Relaxed structures: MgB2Si2

The amount of N in MgB2Si2 was varied, by putting it in place of one Si atom in cells of 20 and 10 atoms. In each cell the atoms and the lattice relaxed.

MgB2Si2 (Pnnm), relaxed in PBEsol (Quantum ESPRESSO):
{"group": "Pnnm", "cell": {"a": 5.634, "b": 7.101, "c": 3.396}, "sites": [["B", "4g", 0.2477, 0.6995, 0], ["Mg", "2a", 0, 0, 0], ["Si", "4g", 0.0643, 0.6802, 0.5]]}

MgB2Si2 (Pnnm), relaxed in LAK (VASP):
{"group": "Pnnm", "cell": {"a": 5.724, "b": 7.106, "c": 3.406}, "sites": [["B", "4g", 0.2463, 0.2116, 0.5], ["Mg", "2a", 0, 0, 0], ["Si", "4g", 0.0744, 0.6889, 0.5]]}

MgB2Si2 (Pnnm), relaxed in LDA (CP2K):
{"group": "Pnnm", "cell": {"a": 5.587, "b": 7.126, "c": 3.368}, "sites": [["B", "4g", 0.2444, 0.7008, 0], ["Mg", "2a", 0, 0, 0], ["Si", "4g", 0.061, 0.6798, 0.5]]}

N substituting for Si in MgB2Si2 (Pnnm), 12.5% N, relaxed in PBEsol (Quantum ESPRESSO):
20
Lattice="-5.3507 0.1042 -3.2882 5.3507 -0.1042 -3.2882 0.1359 -7.3593 0" pbc="T T T"
B 1.414 -6.045 -4.932
Si -0.209 -4.978 -4.932
Si 0.235 -2.494 -4.932
B -1.345 -1.313 -4.932
B 4.356 -5.329 -3.613
Si 2.477 -6.005 -3.297
Si -2.874 -5.901 -3.28
B 1.322 -2.385 -3.29
B -4.029 -2.281 -3.287
Si 2.921 -1.203 -3.276
Si -2.43 -1.098 -3.3
Mg 0.099 -0.15 -3.337
Mg -5.251 -0.046 -3.239
B -0.994 -5.225 -2.963
B 1.341 -5.633 -1.644
N -0.186 -5.392 -1.644
Mg -2.606 -3.521 -1.644
Mg 2.738 -3.531 -1.644
Si 0.26 -2.32 -1.644
B -1.364 -1.28 -1.644

N substituting for Si in MgB2Si2 (Pnnm), 12.5% N, relaxed in LAK (VASP):
20
Lattice="-5.4531 0.3203 -3.3115 5.4531 -0.3203 -3.3115 0.4345 -7.4171 0" pbc="T T T"
B 1.765 -5.952 -4.967
Si 0.053 -5.06 -4.967
Mg 2.688 -3.661 -4.967
Si 0.244 -2.538 -4.967
B -1.324 -1.291 -4.967
B 4.739 -5.748 -3.614
Mg 0.204 -0.2 -3.426
Si 2.775 -6.068 -3.327
Si -2.679 -5.748 -3.296
B 1.369 -2.356 -3.327
B -4.084 -2.036 -3.296
Si 3.079 -1.348 -3.311
Si -2.374 -1.027 -3.312
Mg -5.249 0.12 -3.197
B -0.714 -5.427 -3.009
B 1.642 -5.778 -1.656
N 0.045 -5.513 -1.656
Mg 2.709 -3.563 -1.656
Si 0.35 -2.249 -1.656
B -1.325 -1.311 -1.656

N substituting for Si in MgB2Si2 (Pnnm), 25% N, relaxed in PBEsol (Quantum ESPRESSO):
10
Lattice="0 0 3.0752 5.3312 0.04 0 0.0239 7.4112 0" pbc="T T T"
Si 2.312 1.399 0
B 4.212 2.203 0
B 1.416 4.946 0
Si 2.821 6.344 0
Mg 0.085 7.269 0
B 1.086 1.793 1.538
N 4.963 2.045 1.538
Mg 2.934 3.861 1.538
Si 0.264 4.972 1.538
B 4.029 6.111 1.538

N substituting for Si in MgB2Si2 (Pnnm), 25% N, relaxed in LDA (CP2K):
10
Lattice="0 0 3.0553 5.2853 0.0594 0 0.0503 7.4588 0" pbc="T T T"
Si 2.303 1.399 0
B 4.18 2.21 0
B 1.42 5.01 0
Si 2.816 6.396 0
Mg 0.089 7.315 0
B 1.092 1.803 1.528
N 4.933 2.07 1.528
Mg 2.93 3.904 1.528
Si 0.288 5.02 1.528
B 4.009 6.164 1.528
